Computed properties of V6B3C (Amm2)

V6B3C was built from Mo3B2 (P4/mbm) by replacing 25% of the B by C in an ordered pattern, then replacing Mo by V.

Our DFT code relaxed the cell in r2SCAN, with our DFT code's soft PAW datasets, plane waves to 500 eV, Gaussian smearing of 0.1 eV. A copy was also relaxed with the hybrid HSE06 (our DFT code), PBEsol (our DFT code) and the machine-learned potential MACE-MPA-0.

Computing times, on virtual CPUs of a shared AMD EPYC server
Method | k-points | One run
r2SCAN (our DFT code) | 6×6×11 | 63 s on 1 CPU
PBEsol (our DFT code) | 6×6×11 | 40 s on 1 CPU
r2SCAN+SOC (our DFT code) | 6×6×11 | 2.7 min on 2 CPUs
MS-B86bl (VASP) | 6×6×11 | not given
HSE06 (our DFT code) | 6×6×10 | 86 s on 4 CPUs
HSE12 (our DFT code) | 6×6×10 | 1.7 min on 4 CPUs
MACE-MPA-0 | n/a | under 1 s on 1 CPU
One run is the wall time to compute the 10-atom cell from scratch, at fixed geometry with those k-points, plus any analysis of its bands, orbitals and charges, which differs between methods.

The formation energy's elemental references include diamond-cubic C. HSE06 tends to make a metal's bands too wide and its moments too large, so a GGA is often nearer to measurement. The density of states is a broadened average over interpolated bands, and can be 20% or more from the value at the Fermi level itself.

The crystal is orthorhombic (Amm2). Its primitive cell in extended XYZ format, in Å:
10
Lattice="5.6467 0.0004 0 0.0004 5.6467 0 0 0 2.9984" pbc="T T T"
C 2.21 5.033 0
B 3.434 0.611 0
B 0.628 2.196 0
B 5.019 3.452 0
V 0.013 5.64 0
V 2.817 2.836 0
V 1.029 3.853 1.499
V 4.638 1.815 1.499
V 1.816 0.984 1.499
V 3.807 4.639 1.499

At 0 K, r2SCAN finds no imaginary vibration at the zone centre.

Property | r2SCAN | HSE06 | PBEsol | MACE-MPA-0
Formation energy (eV/atom) | −0.750 | −0.842 | −0.731 | −0.618
Volume per atom (Å³) | 9.56 | 9.39 | 9.40 | 9.70
Bulk modulus (GPa) | n/a | n/a | 287 | 294
Density of states at E_F (states/eV per atom) | 0.29 | 0.21 | 0.32 | n/a
Shear modulus (GPa) | n/a | n/a | 220 | 164
Debye temperature from elasticity (K) | n/a | n/a | 929 | 812
Highest phonon at Γ (cm⁻¹) | 772 | 787 | 775 | 652

It has no band gap in r2SCAN, and the states at the Fermi level are mainly V d. It has none in HSE06 or HSE12 either.